Relaxed structures: Hg3Zn4Se2Te5

In Hg3Zn4Se2Te5, one Zn atom in 12 (site 4 of 4) was replaced by Al or Ga. All runs used one cell of 42 atoms, in which the atoms and the lattice relaxed.

Hg3Zn4Se2Te5 (Cm), relaxed in PBEsol:
{"group": "Cm", "cell": {"a": 7.516, "b": 4.339, "c": 25.084, "beta": 95.74}, "sites": [["Hg", "2a", 0.1424, 0.5, 0.9271], ["Hg", "2a", 0.2828, 0.5, 0.3485], ["Hg", "2a", 0.4286, 0.5, 0.7856], ["Se", "2a", 0.1075, 0.5, 0.8223], ["Se", "2a", 0.2477, 0.5, 0.243], ["Te", "2a", 0.0374, 0, 0.1122], ["Te", "2a", 0.1779, 0, 0.5338], ["Te", "2a", 0.3246, 0, 0.9736], ["Te", "2a", 0.391, 0.5, 0.6731], ["Te", "2a", 0.465, 0, 0.3951], ["Zn", "2a", 0.0727, 0, 0.218], ["Zn", "2a", 0.2131, 0, 0.6393], ["Zn", "2a", 0.3594, 0, 0.0785], ["Zn", "2a", 0.4999, 0, 0.4999]]}

Al substituting for Zn (site 4 of 4) in Hg3Zn4Se2Te5 (Cm), 1 in 12, relaxed in PBEsol:
42
Lattice="0.0007 -7.5601 0 -6.5483 3.7807 0 2.1828 -1.2602 -24.9657" pbc="T T T"
Te -2.182 -3.78 -24.314
Te -4.365 0 -24.305
Te 0 0 -24.314
Hg -2.179 -6.299 -23.181
Hg -4.365 -2.523 -23.181
Hg -0.001 -2.519 -23.181
Se -2.163 -6.287 -20.537
Se -4.366 -2.543 -20.537
Se -0.021 -2.507 -20.537
Hg 0.028 -5.023 -19.782
Hg -2.212 -1.243 -19.782
Hg -4.367 2.488 -19.782
Te 0.008 -5.036 -16.818
Te -2.19 -1.255 -16.818
Te -4.366 2.512 -16.818
Zn -2.182 -3.78 -15.91
Al -4.365 0 -15.927
Zn 0 0 -15.91
Te -2.182 -3.78 -13.29
Te -4.365 0 -13.272
Te 0 0 -13.29
Zn -2.152 -6.283 -12.425
Zn -4.365 -2.554 -12.425
Zn -0.029 -2.503 -12.425
Te -4.363 -2.508 -9.829
Te 0.014 -2.528 -9.829
Te -2.192 1.253 -9.829
Hg -4.362 -5.026 -8.669
Hg -0.01 -5.05 -8.669
Hg -2.166 -1.269 -8.669
Se -4.366 -5.037 -6.05
Se -0.002 -5.041 -6.05
Se -2.183 -1.26 -6.05
Zn -2.183 -3.779 -5.437
Zn -4.367 0.001 -5.441
Zn -0.001 0 -5.437
Te -2.182 -3.779 -2.796
Te -4.367 0.001 -2.798
Te -0.001 0 -2.796
Zn -4.366 -2.519 -1.968
Zn 0 -2.52 -1.961
Zn -2.184 1.26 -1.968

Ga substituting for Zn (site 4 of 4) in Hg3Zn4Se2Te5 (Cm), 1 in 12, relaxed in PBEsol:
42
Lattice="0.0101 -7.5422 -0.004 -6.5469 3.7799 0.008 2.2054 -1.2733 -24.9949" pbc="T T T"
Te 0.036 -7.555 -24.344
Te -2.152 -3.784 -24.34
Te -4.335 -0.009 -24.333
Hg -4.326 -2.526 -23.201
Hg 0.033 -2.531 -23.212
Hg -2.151 1.241 -23.201
Se -2.135 -6.286 -20.563
Se -4.336 -2.538 -20.559
Se 0.011 -2.519 -20.569
Hg 0.059 -5.029 -19.762
Hg -2.171 -1.258 -19.753
Hg -4.338 2.476 -19.754
Te -4.35 -5.011 -16.852
Te -0.001 -5.038 -16.856
Te -2.154 -1.269 -16.849
Zn 0.025 -7.548 -15.942
Zn -2.163 -3.778 -15.938
Ga -4.347 -0.002 -15.94
Te -2.169 -3.772 -13.315
Te -4.357 0.004 -13.263
Te 0.007 -0.003 -13.315
Zn -2.135 -6.273 -12.445
Zn -4.348 -2.545 -12.441
Zn -0.016 -2.503 -12.443
Te -4.354 -2.503 -9.843
Te 0.014 -2.52 -9.845
Te -2.185 1.255 -9.843
Hg -4.344 -5.017 -8.678
Hg 0.008 -5.039 -8.682
Hg -2.161 -1.265 -8.68
Se -4.354 -5.022 -6.055
Se 0.006 -5.029 -6.059
Se -2.179 -1.254 -6.057
Zn -2.173 -3.769 -5.442
Zn -4.359 0.005 -5.44
Zn 0.002 -0.002 -5.442
Te -2.172 -3.769 -2.8
Te -4.358 0.004 -2.797
Te 0.002 -0.002 -2.8
Zn -4.352 -2.512 -1.966
Zn 0.01 -2.518 -1.968
Zn -2.176 1.257 -1.966
